Relaxed structures: SnGeSb4Te8

Biaxial strain was applied to SnGeSb4Te8 in the (100) plane. Positive strain is tensile. Indices refer to the conventional cell of the ordered crystal (Cm). On the hexagonal axes of the simpler crystal in which Ge and Sn aren't told apart, (100) is of the type {0001}. The atoms and the rest of the lattice relaxed, so that the only stress is the imposed one.

SnGeSb4Te8 (Cm), -0.5% biaxial strain in the (100) plane, relaxed in PBE+D3(BJ) (VASP):
{"group": "Cm", "cell": {"a": 27.556, "b": 4.263, "c": 7.39, "beta": 95.18}, "sites": [["Ge", "2a", 0.3522, 0, 0.782], ["Sb", "2a", 0.1415, 0.5, 0.2137], ["Sb", "2a", 0.1419, 0, 0.7139], ["Sb", "2a", 0.4977, 0, 0.5004], ["Sb", "2a", 0.4996, 0.5, 0.0003], ["Sn", "2a", 0.3567, 0.5, 0.2863], ["Te", "2a", 0.0681, 0, 0.3572], ["Te", "2a", 0.0686, 0.5, 0.8554], ["Te", "2a", 0.2036, 0.5, 0.5681], ["Te", "2a", 0.2036, 0, 0.0684], ["Te", "2a", 0.2975, 0, 0.4404], ["Te", "2a", 0.299, 0.5, 0.9241], ["Te", "2a", 0.4346, 0.5, 0.648], ["Te", "2a", 0.4355, 0, 0.1417]]}

SnGeSb4Te8 (Cm), -1% biaxial strain in the (100) plane, relaxed in PBE+D3(BJ) (VASP):
{"group": "Cm", "cell": {"a": 27.714, "b": 4.241, "c": 7.353, "beta": 95.13}, "sites": [["Ge", "2a", 0.352, 0, 0.782], ["Sb", "2a", 0.1413, 0.5, 0.2137], ["Sb", "2a", 0.1419, 0, 0.7138], ["Sb", "2a", 0.4976, 0, 0.5003], ["Sb", "2a", 0.4998, 0.5, 0.0004], ["Sn", "2a", 0.3568, 0.5, 0.2864], ["Te", "2a", 0.0681, 0, 0.3574], ["Te", "2a", 0.0687, 0.5, 0.8552], ["Te", "2a", 0.2035, 0, 0.0685], ["Te", "2a", 0.2035, 0.5, 0.5679], ["Te", "2a", 0.2976, 0, 0.4401], ["Te", "2a", 0.299, 0.5, 0.9245], ["Te", "2a", 0.4347, 0.5, 0.6484], ["Te", "2a", 0.4356, 0, 0.1414]]}

SnGeSb4Te8 (Cm), -1.5% biaxial strain in the (100) plane, relaxed in PBE+D3(BJ) (VASP):
{"group": "Cm", "cell": {"a": 27.874, "b": 4.22, "c": 7.316, "beta": 95.07}, "sites": [["Ge", "2a", 0.1482, 0.5, 0.218], ["Sb", "2a", 0.0025, 0.5, 0.4999], ["Sb", "2a", 0.3582, 0.5, 0.2862], ["Sb", "2a", 0.359, 0, 0.7864], ["Sb", "2a", 0.5, 0.5, 0.9995], ["Sn", "2a", 0.143, 0, 0.7134], ["Te", "2a", 0.0642, 0.5, 0.8588], ["Te", "2a", 0.0651, 0, 0.3514], ["Te", "2a", 0.2011, 0, 0.0749], ["Te", "2a", 0.2024, 0.5, 0.5604], ["Te", "2a", 0.2966, 0, 0.4323], ["Te", "2a", 0.2968, 0.5, 0.9313], ["Te", "2a", 0.4312, 0, 0.1449], ["Te", "2a", 0.4319, 0.5, 0.6424]]}

SnGeSb4Te8 (Cm), -1.5% biaxial strain in the (100) plane, other dimensions held, relaxed in PBE+D3(BJ) (VASP):
{"group": "Cm", "cell": {"a": 27.392, "b": 4.22, "c": 7.316, "beta": 95.16}, "sites": [["Ge", "2a", 0.1486, 0.5, 0.2178], ["Sb", "2a", 0.0003, 0, 0.9997], ["Sb", "2a", 0.0024, 0.5, 0.4998], ["Sb", "2a", 0.3574, 0.5, 0.286], ["Sb", "2a", 0.358, 0, 0.7862], ["Sn", "2a", 0.1432, 0, 0.7136], ["Te", "2a", 0.0653, 0.5, 0.8589], ["Te", "2a", 0.0661, 0, 0.3521], ["Te", "2a", 0.2023, 0, 0.0746], ["Te", "2a", 0.2034, 0.5, 0.5613], ["Te", "2a", 0.2951, 0.5, 0.931], ["Te", "2a", 0.2952, 0, 0.4318], ["Te", "2a", 0.431, 0, 0.1448], ["Te", "2a", 0.4316, 0.5, 0.6425]]}
